Relaxed structures: ScIn2GaN4

In ScIn2GaN4, one In atom in 8 (site 2 of 2) was replaced by Mg, Si or Cd. All runs used one cell of 32 atoms, in which the atoms and the lattice relaxed.

ScIn2GaN4 (R3m), relaxed in r2SCAN+rVV10:
{"group": "R3m", "cell": {"a": 3.194, "c": 30.991}, "sites": [["Ga", "3a", 0, 0, 0.7482], ["In", "3a", 0, 0, 0.2518], ["In", "3a", 0, 0, 0.4972], ["N", "3a", 0, 0, 0.1189], ["N", "3a", 0, 0, 0.3771], ["N", "3a", 0, 0, 0.6292], ["N", "3a", 0, 0, 0.8744], ["Sc", "3a", 0, 0, 0.0032]]}

Mg substituting for In (site 2 of 2) in ScIn2GaN4 (R3m), 1 in 8, relaxed in r2SCAN:
{"group": "R3m", "cell": {"a": 6.367, "c": 31.063}, "sites": [["Ga", "3a", 0, 0, 0.7478], ["Ga", "9b", 0, 0.5, 0.7479], ["In", "3a", 0, 0, 0.4982], ["In", "9b", 0.1668, 0.3337, 0.5855], ["In", "9b", 0.1677, 0.3354, 0.8312], ["Mg", "3a", 0, 0, 0.2517], ["N", "3a", 0, 0, 0.1189], ["N", "3a", 0, 0, 0.3773], ["N", "3a", 0, 0, 0.6292], ["N", "3a", 0, 0, 0.8743], ["N", "9b", 0.0003, 0.5001, 0.3772], ["N", "9b", 0.0015, 0.5007, 0.8747], ["N", "9b", 0.1669, 0.3339, 0.4525], ["N", "9b", 0.1682, 0.3364, 0.9623], ["Sc", "3a", 0, 0, 0.0025], ["Sc", "9b", 0.0028, 0.5014, 0.002]]}

Mg substituting for In (site 2 of 2) in ScIn2GaN4 (R3m), 1 in 8, relaxed in PBEsol:
{"group": "R3m", "cell": {"a": 6.354, "c": 30.958}, "sites": [["Ga", "3a", 0, 0, 0.7525], ["Ga", "9b", 0.0001, 0.5, 0.7523], ["In", "3a", 0, 0, 0.0017], ["In", "9b", 0.0003, 0.5002, 0.2475], ["In", "9b", 0.0019, 0.501, 0.0022], ["Mg", "3a", 0, 0, 0.2481], ["N", "3a", 0, 0, 0.1231], ["N", "3a", 0, 0, 0.3814], ["N", "3a", 0, 0, 0.6255], ["N", "3a", 0, 0, 0.8703], ["N", "9b", 0.0005, 0.5003, 0.3811], ["N", "9b", 0.0034, 0.5017, 0.8706], ["N", "9b", 0.1668, 0.3336, 0.4565], ["N", "9b", 0.1675, 0.3349, 0.9585], ["Sc", "3a", 0, 0, 0.4975], ["Sc", "9b", 0.168, 0.3361, 0.8312]]}

Mg substituting for In (site 2 of 2) in ScIn2GaN4 (R3m), 1 in 8, relaxed in r2SCAN+rVV10:
{"group": "R3m", "cell": {"a": 6.351, "c": 30.988}, "sites": [["Ga", "3a", 0, 0, 0.2478], ["Ga", "9b", 0, 0.5, 0.2479], ["In", "3a", 0, 0, 0.9982], ["In", "9b", 0.1668, 0.3336, 0.0855], ["In", "9b", 0.1677, 0.3353, 0.3312], ["Mg", "3a", 0, 0, 0.7517], ["N", "3a", 0, 0, 0.1293], ["N", "3a", 0, 0, 0.3743], ["N", "3a", 0, 0, 0.6189], ["N", "3a", 0, 0, 0.8773], ["N", "9b", 0.0003, 0.5001, 0.8772], ["N", "9b", 0.0017, 0.5008, 0.3747], ["N", "9b", 0.1669, 0.3339, 0.9525], ["N", "9b", 0.1683, 0.3365, 0.4623], ["Sc", "3a", 0, 0, 0.5025], ["Sc", "9b", 0.0027, 0.5014, 0.5021]]}

Si substituting for In (site 2 of 2) in ScIn2GaN4 (R3m), 1 in 8, relaxed in r2SCAN:
{"group": "R3m", "cell": {"a": 6.366, "c": 30.901}, "sites": [["Ga", "3a", 0, 0, 0.2489], ["Ga", "9b", 0.0019, 0.5009, 0.2474], ["In", "3a", 0, 0, 0.995], ["In", "9b", 0.0024, 0.5012, 0.7512], ["In", "9b", 0.1682, 0.3364, 0.3318], ["N", "3a", 0, 0, 0.1296], ["N", "3a", 0, 0, 0.3739], ["N", "3a", 0, 0, 0.6189], ["N", "3a", 0, 0, 0.8776], ["N", "9b", 0.0436, 0.5218, 0.3817], ["N", "9b", 0.1694, 0.3388, 0.9522], ["N", "9b", 0.1698, 0.3396, 0.2089], ["N", "9b", 0.18, 0.36, 0.4589], ["Sc", "3a", 0, 0, 0.5018], ["Sc", "9b", 0.0008, 0.5004, 0.5021], ["Si", "3a", 0, 0, 0.7519]]}

Si substituting for In (site 2 of 2) in ScIn2GaN4 (R3m), 1 in 8, relaxed in PBEsol:
{"group": "R3m", "cell": {"a": 6.351, "c": 30.79}, "sites": [["Ga", "3a", 0, 0, 0.7486], ["Ga", "9b", 0.0014, 0.5007, 0.7473], ["In", "3a", 0, 0, 0.4956], ["In", "9b", 0.0024, 0.5012, 0.2514], ["In", "9b", 0.1683, 0.3365, 0.8318], ["N", "3a", 0, 0, 0.1185], ["N", "3a", 0, 0, 0.3772], ["N", "3a", 0, 0, 0.63], ["N", "3a", 0, 0, 0.874], ["N", "9b", 0.0431, 0.5216, 0.8817], ["N", "9b", 0.1693, 0.3386, 0.4519], ["N", "9b", 0.1699, 0.3397, 0.7084], ["N", "9b", 0.1813, 0.3626, 0.959], ["Sc", "3a", 0, 0, 0.0016], ["Sc", "9b", 0.0004, 0.5002, 0.0023], ["Si", "3a", 0, 0, 0.2529]]}

Si substituting for In (site 2 of 2) in ScIn2GaN4 (R3m), 1 in 8, relaxed in r2SCAN+rVV10:
{"group": "R3m", "cell": {"a": 6.35, "c": 30.819}, "sites": [["Ga", "3a", 0, 0, 0.7512], ["Ga", "9b", 0.1675, 0.335, 0.0859], ["In", "3a", 0, 0, 0.0046], ["In", "9b", 0.003, 0.5015, 0.0016], ["In", "9b", 0.1679, 0.3357, 0.5822], ["N", "3a", 0, 0, 0.1224], ["N", "3a", 0, 0, 0.3811], ["N", "3a", 0, 0, 0.6261], ["N", "3a", 0, 0, 0.8705], ["N", "9b", 0.0052, 0.5026, 0.3811], ["N", "9b", 0.006, 0.503, 0.1244], ["N", "9b", 0.027, 0.5135, 0.8745], ["N", "9b", 0.1881, 0.3763, 0.9518], ["Sc", "3a", 0, 0, 0.4983], ["Sc", "9b", 0.167, 0.334, 0.8311], ["Si", "3a", 0, 0, 0.2479]]}

Cd substituting for In (site 2 of 2) in ScIn2GaN4 (R3m), 1 in 8, relaxed in r2SCAN:
{"group": "R3m", "cell": {"a": 6.4, "c": 31.2}, "sites": [["Cd", "3a", 0, 0, 0.7522], ["Ga", "3a", 0, 0, 0.2477], ["Ga", "9b", 0.0001, 0.5, 0.2481], ["In", "3a", 0, 0, 0.9965], ["In", "9b", 0.167, 0.3339, 0.0854], ["In", "9b", 0.167, 0.3341, 0.3308], ["N", "3a", 0, 0, 0.1289], ["N", "3a", 0, 0, 0.3748], ["N", "3a", 0, 0, 0.6189], ["N", "3a", 0, 0, 0.8771], ["N", "9b", 0.0017, 0.5009, 0.8775], ["N", "9b", 0.0072, 0.5036, 0.1306], ["N", "9b", 0.1671, 0.3343, 0.9521], ["N", "9b", 0.1705, 0.341, 0.7064], ["Sc", "3a", 0, 0, 0.504], ["Sc", "9b", 0.002, 0.501, 0.5025]]}

Cd substituting for In (site 2 of 2) in ScIn2GaN4 (R3m), 1 in 8, relaxed in PBEsol:
{"group": "R3m", "cell": {"a": 6.385, "c": 31.083}, "sites": [["Cd", "3a", 0, 0, 0.2473], ["Ga", "3a", 0, 0, 0.7526], ["Ga", "9b", 0.1667, 0.3335, 0.0855], ["In", "3a", 0, 0, 0.0035], ["In", "9b", 0.0006, 0.5003, 0.2476], ["In", "9b", 0.0007, 0.5004, 0.0025], ["N", "3a", 0, 0, 0.1233], ["N", "3a", 0, 0, 0.3815], ["N", "3a", 0, 0, 0.625], ["N", "3a", 0, 0, 0.8707], ["N", "9b", 0.001, 0.5005, 0.3815], ["N", "9b", 0.0071, 0.5035, 0.6267], ["N", "9b", 0.1675, 0.3351, 0.4563], ["N", "9b", 0.1701, 0.3401, 0.2024], ["Sc", "3a", 0, 0, 0.496], ["Sc", "9b", 0.1677, 0.3354, 0.8309]]}

Cd substituting for In (site 2 of 2) in ScIn2GaN4 (R3m), 1 in 8, relaxed in r2SCAN+rVV10:
{"group": "R3m", "cell": {"a": 6.384, "c": 31.117}, "sites": [["Cd", "3a", 0, 0, 0.2478], ["Ga", "3a", 0, 0, 0.7523], ["Ga", "9b", 0.1667, 0.3333, 0.0852], ["In", "3a", 0, 0, 0.0035], ["In", "9b", 0.0006, 0.5003, 0.2479], ["In", "9b", 0.0007, 0.5004, 0.0026], ["N", "3a", 0, 0, 0.1229], ["N", "3a", 0, 0, 0.3811], ["N", "3a", 0, 0, 0.6253], ["N", "3a", 0, 0, 0.8711], ["N", "9b", 0.0009, 0.5005, 0.3812], ["N", "9b", 0.0076, 0.5038, 0.6269], ["N", "9b", 0.1675, 0.335, 0.4558], ["N", "9b", 0.1702, 0.3405, 0.2028], ["Sc", "3a", 0, 0, 0.4959], ["Sc", "9b", 0.1677, 0.3353, 0.8309]]}
